Relaxed structures: MoB2

The amount of Nb in MoB2 was varied, by putting it in place of one Mo atom in cells of 54, 24 and 12 atoms. In each cell the atoms and the lattice relaxed.

MoB2 (P6/mmm), relaxed in BEEF-vdW (VASP):
{"group": "P6/mmm", "cell": {"a": 3.027, "c": 3.339}, "sites": [["B", "2d", "1/3", "2/3", 0.5], ["Mo", "1a", 0, 0, 0]]}

Nb substituting for Mo in MoB2 (P6/mmm), 5.56% Nb, relaxed in r2SCAN (VASP):
{"group": "R-3m", "cell": {"a": 9.079, "c": 19.969}, "sites": [["B", "18h", 0.1086, 0.5543, 0.5827], ["B", "18h", 0.109, 0.5545, 0.083], ["B", "18h", 0.11, 0.2199, 0.7501], ["B", "18h", 0.11, 0.2201, 0.2502], ["B", "18h", 0.1101, 0.5551, 0.7503], ["B", "18h", 0.1109, 0.5555, 0.2499], ["Mo", "3b", 0, 0, 0.5], ["Mo", "6c", 0, 0, 0.1614], ["Mo", "6c", 0, 0, 0.3394], ["Mo", "18f", 0, 0.3289, 0], ["Mo", "18g", 0, 0.3281, 0.5], ["Nb", "3a", 0, 0, 0]]}

Nb substituting for Mo in MoB2 (P6/mmm), 5.56% Nb, relaxed in PBEsol (VASP):
{"group": "R-3m", "cell": {"a": 9.076, "c": 19.681}, "sites": [["B", "18h", 0.1092, 0.5546, 0.5831], ["B", "18h", 0.1099, 0.5549, 0.0832], ["B", "18h", 0.1101, 0.5551, 0.7501], ["B", "18h", 0.1102, 0.2205, 0.7502], ["B", "18h", 0.1104, 0.2208, 0.2501], ["B", "18h", 0.1111, 0.2222, 0.5832], ["Mo", "3b", 0, 0, 0.5], ["Mo", "6c", 0, 0, 0.1633], ["Mo", "6c", 0, 0, 0.3369], ["Mo", "18f", 0, 0.3317, 0], ["Mo", "18g", 0, 0.3313, 0.5], ["Nb", "3a", 0, 0, 0]]}

Nb substituting for Mo in MoB2 (P6/mmm), 5.56% Nb, relaxed in BEEF-vdW (VASP):
{"group": "R-3m", "cell": {"a": 9.092, "c": 20.051}, "sites": [["B", "18h", 0.1092, 0.5546, 0.5832], ["B", "18h", 0.11, 0.555, 0.75], ["B", "18h", 0.1102, 0.5551, 0.0831], ["B", "18h", 0.1104, 0.2208, 0.7503], ["B", "18h", 0.1105, 0.2211, 0.2499], ["B", "18h", 0.111, 0.222, 0.5832], ["Mo", "3b", 0, 0, 0.5], ["Mo", "6c", 0, 0, 0.1632], ["Mo", "6c", 0, 0, 0.3358], ["Mo", "18f", 0, 0.3315, 0], ["Mo", "18g", 0, 0.3312, 0.5], ["Nb", "3a", 0, 0, 0]]}

Nb substituting for Mo in MoB2 (P6/mmm), 12.5% Nb, relaxed in r2SCAN (VASP):
{"group": "P6/mmm", "cell": {"a": 6.059, "c": 6.655}, "sites": [["B", "4h", "1/3", "2/3", 0.2511], ["B", "12o", 0.1673, 0.3346, 0.2506], ["Mo", "1b", 0, 0, 0.5], ["Mo", "3f", 0, 0.5, 0], ["Mo", "3g", 0, 0.5, 0.5], ["Nb", "1a", 0, 0, 0]]}

Nb substituting for Mo in MoB2 (P6/mmm), 12.5% Nb, relaxed in PBEsol (VASP):
{"group": "P6/mmm", "cell": {"a": 6.059, "c": 6.565}, "sites": [["B", "4h", "1/3", "2/3", 0.2511], ["B", "12o", 0.1673, 0.3345, 0.2506], ["Mo", "1b", 0, 0, 0.5], ["Mo", "3f", 0, 0.5, 0], ["Mo", "3g", 0, 0.5, 0.5], ["Nb", "1a", 0, 0, 0]]}

Nb substituting for Mo in MoB2 (P6/mmm), 12.5% Nb, relaxed in BEEF-vdW (VASP):
{"group": "P6/mmm", "cell": {"a": 6.073, "c": 6.677}, "sites": [["B", "4h", "1/3", "2/3", 0.251], ["B", "12o", 0.1673, 0.3346, 0.2505], ["Mo", "1b", 0, 0, 0.5], ["Mo", "3f", 0, 0.5, 0], ["Mo", "3g", 0, 0.5, 0.5], ["Nb", "1a", 0, 0, 0]]}

Nb substituting for Mo in MoB2 (P6/mmm), 25% Nb, relaxed in r2SCAN (VASP):
{"group": "Fmmm", "cell": {"a": 6.078, "b": 6.648, "c": 10.539}, "sites": [["B", "16j", 0.25, 0.25, 0.084], ["B", "16m", 0, 0.2495, 0.1674], ["Mo", "4b", 0, 0, 0.5], ["Mo", "8d", 0.25, 0, 0.25], ["Nb", "4a", 0, 0, 0]]}

Nb substituting for Mo in MoB2 (P6/mmm), 25% Nb, relaxed in PBEsol (VASP):
{"group": "Fmmm", "cell": {"a": 6.079, "b": 6.552, "c": 10.543}, "sites": [["B", "16j", 0.25, 0.25, 0.084], ["B", "16m", 0, 0.2495, 0.1673], ["Mo", "4b", 0, 0, 0.5], ["Mo", "8d", 0.25, 0, 0.25], ["Nb", "4a", 0, 0, 0]]}

Nb substituting for Mo in MoB2 (P6/mmm), 25% Nb, relaxed in WC (GPAW):
{"group": "Fmmm", "cell": {"a": 6.071, "b": 6.586, "c": 10.528}, "sites": [["B", "16j", 0.25, 0.25, 0.084], ["B", "16m", 0, 0.2494, 0.1673], ["Mo", "4b", 0, 0, 0.5], ["Mo", "8d", 0.25, 0, 0.25], ["Nb", "4a", 0, 0, 0]]}

Nb substituting for Mo in MoB2 (P6/mmm), 25% Nb, relaxed in BEEF-vdW (VASP):
{"group": "Fmmm", "cell": {"a": 6.091, "b": 6.673, "c": 10.559}, "sites": [["B", "16j", 0.25, 0.25, 0.084], ["B", "16m", 0, 0.2494, 0.1674], ["Mo", "4b", 0, 0, 0.5], ["Mo", "8d", 0.25, 0, 0.25], ["Nb", "4a", 0, 0, 0]]}
